Relaxed structures: ScSbSe

The outermost plane of Sc on both faces of a (110) film of ScSbSe was replaced by Al, Y or In. The film has 24 atoms in its cell. They relaxed, at the in-plane lattice that an earlier step gave it.

A (110) film of ScSbSe, about 11 Å thick (on the ordered crystal's own axes), relaxed in PBEsol:
24
Lattice="9.6999 0 0 0 5.3561 0 0 0 21.0347" pbc="T T F"
Sb 4.238 1.339 6.421
Se 8.314 1.339 6.416
Se 1.386 4.017 6.416
Sb 5.462 4.017 6.421
Sc 1.248 1.339 6.73
Sc 8.452 4.017 6.73
Sb 5.43 1.339 9.086
Sc 8.476 1.339 9.144
Sc 1.223 4.017 9.144
Sb 4.27 4.017 9.086
Se 1.501 1.339 9.259
Se 8.198 4.017 9.259
Se 8.198 1.339 11.776
Se 1.501 4.017 11.776
Sc 1.223 1.339 11.89
Sb 4.27 1.339 11.949
Sb 5.43 4.017 11.949
Sc 8.476 4.017 11.89
Sc 8.452 1.339 14.305
Sc 1.248 4.017 14.305
Se 1.386 1.339 14.618
Sb 5.462 1.339 14.614
Sb 4.238 4.017 14.614
Se 8.314 4.017 14.618

A (110) film of ScSbSe, about 11 Å thick (on the ordered crystal's own axes), with Al for the outermost Sc, relaxed in PBEsol:
24
Lattice="9.6999 0 0 0 5.3561 0 0 0 21.2024" pbc="T T F"
Sb 4.225 1.339 6.428
Sb 5.475 4.017 6.428
Se 8.548 1.339 6.522
Se 1.152 4.017 6.522
Al 1.351 1.339 6.807
Al 8.349 4.017 6.807
Sb 5.425 1.339 9.129
Sb 4.274 4.017 9.129
Se 1.482 1.339 9.284
Sc 8.487 1.339 9.251
Sc 1.213 4.017 9.251
Se 8.218 4.017 9.284
Se 8.218 1.339 11.918
Se 1.482 4.017 11.918
Sc 1.213 1.339 11.952
Sc 8.487 4.017 11.952
Sb 4.274 1.339 12.073
Sb 5.425 4.017 12.073
Al 8.349 1.339 14.395
Al 1.351 4.017 14.395
Se 1.152 1.339 14.68
Se 8.548 4.017 14.68
Sb 5.475 1.339 14.775
Sb 4.225 4.017 14.775

A (110) film of ScSbSe, about 11 Å thick (on the ordered crystal's own axes), with Y for the outermost Sc, relaxed in PBEsol:
24
Lattice="9.6999 0 0 0 5.3561 0 0 0 21.2024" pbc="T T F"
Se 8.202 1.339 6.413
Se 1.498 4.017 6.413
Sb 4.311 1.339 6.476
Sb 5.389 4.017 6.476
Y 1.285 1.339 6.7
Y 8.415 4.017 6.7
Sb 5.436 1.339 9.17
Sc 8.474 1.339 9.211
Sc 1.226 4.017 9.211
Sb 4.264 4.017 9.17
Se 1.498 1.339 9.366
Se 8.201 4.017 9.366
Se 8.201 1.339 11.836
Se 1.498 4.017 11.836
Sc 1.226 1.339 11.991
Sb 4.264 1.339 12.033
Sb 5.436 4.017 12.033
Sc 8.474 4.017 11.991
Y 8.415 1.339 14.503
Y 1.285 4.017 14.503
Sb 5.389 1.339 14.727
Sb 4.311 4.017 14.727
Se 1.498 1.339 14.79
Se 8.202 4.017 14.79

A (110) film of ScSbSe, about 11 Å thick (on the ordered crystal's own axes), with In for the outermost Sc, relaxed in PBEsol:
24
Lattice="9.6999 0 0 0 5.3561 0 0 0 21.2024" pbc="T T F"
Sb 4.423 1.339 6.396
Sb 5.277 4.017 6.396
In 1.447 1.339 6.465
Se 8.338 1.339 6.488
Se 1.362 4.017 6.488
In 8.253 4.017 6.465
Sb 5.422 1.339 9.174
Sc 8.456 1.339 9.195
Sc 1.244 4.017 9.195
Sb 4.278 4.017 9.174
Se 1.436 1.339 9.308
Se 8.264 4.017 9.308
Se 8.264 1.339 11.894
Se 1.436 4.017 11.894
Sc 1.244 1.339 12.008
Sb 4.278 1.339 12.028
Sb 5.422 4.017 12.028
Sc 8.456 4.017 12.008
Se 1.362 1.339 14.714
In 8.253 1.339 14.738
In 1.447 4.017 14.738
Se 8.338 4.017 14.714
Sb 5.277 1.339 14.806
Sb 4.423 4.017 14.806
